Computed properties of Mg2LiAlSe4 (I-42m)

Mg2LiAlSe4 was built from Mg2AgAlSe4 (I-42m) by replacing Ag by Li.

How was it computed?
We optimised the atoms and lattice with plane-wave PBEsol in VASP, keeping the symmetry. For comparison we relaxed it with the hybrid HSE06 (VASP), the machine-learned potential MACE-MPA-0+D3(BJ) and the hybrid PBE0 (VASP).

Computing times, on virtual CPUs of a shared Intel Xeon server
Method | k-points | One run
PBEsol (VASP) | 6×6×6 | 59 s on 1 CPU
PBE0 (VASP) | 3×3×3 | 3.3 min on 2 CPUs
HSE06 (VASP) | 3×3×3 | 3.5 min on 4 CPUs
MACE-MPA-0+D3(BJ) | n/a | under 1 s on 1 CPU
One run is the wall time to compute the 8-atom cell from scratch, at fixed geometry with those k-points, plus any analysis of its bands, orbitals and charges, which differs between methods. Semilocal runs correct the energies, forces and stresses of PBE0 (VASP) and HSE06 (VASP) for a coarse k-mesh, and a single run's time leaves them out.

PBE0 is a global hybrid on PBE. PBE0 typically makes a semiconductor's gap 0.5 eV too wide. The HSE06 k-mesh is coarse, which can put its gap about 0.05 eV off.

Where are the atoms?
data_Mg2LiAlSe4
_symmetry_space_group_name_H-M 'I-42m'
_symmetry_Int_Tables_number 121
_cell_length_a 5.912
_cell_length_b 5.912
_cell_length_c 11.263
_cell_angle_alpha 90
_cell_angle_beta 90
_cell_angle_gamma 90
loop_
_atom_site_label
_atom_site_fract_x
_atom_site_fract_y
_atom_site_fract_z
Mg1 0 0.5 0.25
Al1 0 0 0.5
Se1 0.2614 0.2614 0.1181
Li1 0 0 0

Li has 4 Se at 2.56 Å; Mg has 4 Se at 2.57 Å; Al has 4 Se at 2.40 Å.

What is known of its stability?
At 0 K, PBEsol finds no imaginary vibration at the zone centre.

What does the calculation predict?
Property | PBEsol | HSE06 | MACE-MPA-0+D3(BJ) | PBE0
Band gap (eV) | 2.74 | 3.87 | n/a | 4.51
Formation energy (eV/atom) | −1.135 | −1.330 | −1.180 | n/a
Volume per atom (Å³) | 24.60 | 24.77 | 24.29 | 24.74
Mean static permittivity | 7.3 | n/a | n/a | n/a
Bulk modulus (GPa) | 43 | n/a | 47 | n/a
Harmonic-mean electron mass (m_e) | 0.209 | 0.225 | n/a | n/a
Harmonic-mean hole mass (m_e) | 0.62 | 0.67 | n/a | n/a

In PBEsol the gap is direct; the valence edge is mainly Se p.